FeCo2O4 (Imma)

The starting structure is Materials Project mp-753348.

VASP relaxed the atoms and the lattice in PBE+U, with PBE PAW potentials (O, Fe_pv, Co), a 520 eV cutoff, Gaussian smearing of 0.05 eV, U = 5.3 eV on Fe d, U = 3.32 eV on Co d and 5×5×5 k-points along the computed cell's own vectors. r2SCAN was run once at that geometry, with no U, from the same starting spins. The spins are collinear and spin–orbit coupling is left out, so no moment has an orbital part. An atom's moment is the part within a sphere round it, so the atoms' moments needn't add up to the cell's. In a test, such moments on V to Ni lay typically 0.2 to 0.4 μB from measured ordered moments. In a test, a search of spin orders like the one below ended with antiparallel spins for three in four known antiferromagnets, and with parallel ones for seven in eight ferromagnets.

Computing times, on virtual CPUs of a shared Intel Xeon server
Method | k-points | Work | Runs | Total CPU time
PBE+U (VASP) | 5×5×5 | 1 cell of 14 atoms, relaxed | 25 | 13 h
r2SCAN (VASP) | 5×5×5 | 1 cell of 14 atoms, fixed geometry | 1 | 31 min
A total includes any relaxation, mostly from another method's geometry, and further runs for band edges, spin states, other properties or references, whose cells and meshes can differ.

The PBE+U formation energy is against the pure elements, each relaxed by the same method but with no U on Fe or Co. It includes the fitted corrections of Wang et al. (2021) that the Materials Project uses: −0.687 eV for each O, −2.256 eV for each Fe and −1.638 eV for each Co. In a test on known compounds, such values lay typically 0.05 eV per atom from measured enthalpies, and over 0.18 in one case of ten. It doesn't show whether the crystal is stable against other compounds.

Property | Method and value
Net spin moment of the 14-atom cell | PBE+U gives 4.00 μB, r2SCAN gives 4.00 μB
Formation energy | PBE+U gives −1.490 eV/atom
Volume | PBE+U gives 10.31 Å³ per atom

In PBE+U the state given has antiparallel spins that don't cancel, and a gap at the computed k-points. Its spins started with sizes of 5 μB on Fe and 0.6 μB on some of the Co. The crystal was first relaxed from a start with parallel spins, and two other patterns of signs were then tried at that geometry. The lower lay 55 meV per atom of Co or Fe below the first state, so it was relaxed in its turn and is the one given. The first had parallel spins, with a net moment of 16.00 μB for this cell. An order that wasn't tried may lie lower. The relaxation kept the symmetry of the atoms and their starting spins. Any distortions of under 0.02 Å were then averaged out.

The crystal is orthorhombic, Imma (No. 74), with a = 5.861 Å, b = 5.920 Å, c = 8.322 Å. These and the sites are of the conventional cell, and the computed one has 14 atoms.

Element | Site | Position | Spin moment in PBE+U (μB) | Spin moment in r2SCAN (μB)
O | 8h | 0, 0.0297, 0.2440 | 0.05 | 0.05
O | 8i | 0.2328, 1/4, 0.0166 | 0.13 | 0.15
Fe | 4a | 0, 0, 0 | 4.27 | 4.08
Co | 4c | 1/4, 1/4, 1/4 | −0.04 | 0.01
Co | 4e | 0, 1/4, 0.6223 | −2.62 | −2.52